Orthorhombic Na2LiAg2F5 from first principles

Na2LiAg2F5 was modelled from Na3Ag2F5 (Immm; itself made from NaF by substitution) by replacing 33.3% of the Na by Li in an ordered pattern.

Method
PBE: plane-wave DFT (VASP), gave the structure
SevenNet-0: machine-learned potential, relaxed for itself
r2SCAN+D3(BJ): meta-GGA DFT (VASP), at the PBE geometry

Computing times, on virtual CPUs of a shared server
Method | k-points | One run
PBE (VASP) | 7×7×7 | 5.2 min on 1 CPU
r2SCAN+D3(BJ) (VASP) | 7×7×7 | 7.5 min on 2 CPUs
SevenNet-0 | n/a | under 1 s on 1 CPU
One run is the wall time to compute the 10-atom cell from scratch, at fixed geometry with those k-points, plus any analysis of its bands, orbitals and charges, which differs between methods.

A machine-learned potential finds that this structure, once disturbed, distorts and gains at least 13 meV per atom.

Structure
data_Na2LiAg2F5
_symmetry_space_group_name_H-M 'Imm2'
_symmetry_Int_Tables_number 44
_cell_length_a 3.231
_cell_length_b 4.825
_cell_length_c 17.277
_cell_angle_alpha 90
_cell_angle_beta 90
_cell_angle_gamma 90
loop_
_atom_site_label
_atom_site_fract_x
_atom_site_fract_y
_atom_site_fract_z
F1 0 0.5 0.0978
F2 0.5 0 0.3919
F3 0.5 0 0.2254
F4 0.5 0 0.0031
F5 0 0.5 0.2872
Li1 0 0 0.2973
Na1 0 0 0.6992
Na2 0 0 0.4952
Ag1 0 0 0.1098
Ag2 0 0 0.8931

Na has 6 F at 2.22 to 2.45 Å; Li has 6 F at 2.04 to 2.42 Å; Ag has 6 F at 2.41 to 2.57 Å.

Stability
At 0 K, SevenNet-0 finds it unstable, with imaginary vibration at the zone centre (down to 173i cm⁻¹).

Properties
Band gap (eV): PBE gives 0.85, r2SCAN+D3(BJ) gives 1.30
Formation energy (eV/atom): PBE gives −2.013, SevenNet-0 gives −2.011
Volume per atom (Å³): PBE gives 13.47, SevenNet-0 gives 13.56
Harmonic-mean electron mass (m_e): PBE gives 0.522

In PBE the gap is indirect; the valence edge is mainly Ag d and F p.